Computed properties of Al4PAs2Sb (Aem2)

This crystal was derived from Al4PAs2Sb (Pmm2; itself made from In2PAs by substitution) by rearranging the As and Sb atoms into a pattern of space group Aem2.

The geometry is from PBEsol (VASP, 370 eV cutoff) under symmetry constraints. Single-point runs followed with the hybrid PBE0 (VASP). Values from the machine-learned potential PET-MAD-S 1.6+D3(BJ) follow a separate relaxation.

Computing times, on virtual CPUs of a shared server
Method | k-points | One run
PBEsol (VASP) | 4×4×3 | 2 min on 1 CPU
PBE0 (VASP) | 2×2×2 | 3.8 min on 2 CPUs
PET-MAD-S 1.6+D3(BJ) | n/a | under 1 s on 1 CPU
One run is the wall time to compute the 16-atom cell from scratch, at fixed geometry with those k-points, plus any analysis of its bands, orbitals and charges, which differs between methods.

The formation energy's elemental references include orthorhombic P.

data_Al4PAs2Sb
_symmetry_space_group_name_H-M 'Aem2'
_symmetry_Int_Tables_number 39
_cell_length_a 8.138
_cell_length_b 8.131
_cell_length_c 11.466
_cell_angle_alpha 90
_cell_angle_beta 90
_cell_angle_gamma 90
loop_
_atom_site_label
_atom_site_fract_x
_atom_site_fract_y
_atom_site_fract_z
Al1 0.743 0.0128 0.1321
Al2 0.0141 0.25 0.3722
Al3 0.4885 0.25 0.3639
P1 0.5 0 0.2502
As1 0.2554 0.25 0.5
Sb1 0.7474 0.25 0.4999
As2 0 0 0.2497

Property | Method and value
Band gap (eV) | PBEsol gives 0.93, PBE0 gives 2.39
Formation energy (eV/atom) | PBEsol gives −0.358, PET-MAD-S 1.6+D3(BJ) gives −0.496
Volume per atom (Å³) | PBEsol gives 23.71, PET-MAD-S 1.6+D3(BJ) gives 23.45
Bulk modulus (GPa) | PET-MAD-S 1.6+D3(BJ) gives 66

In PBEsol the gap is nearly direct in this ordered cell; the valence edge is mainly As p and Sb p.

At 0 K, PET-MAD-S 1.6+D3(BJ) finds no imaginary vibration at the zone centre. In PBEsol another ordering, of space group Pmm2, lies 4 meV/atom lower.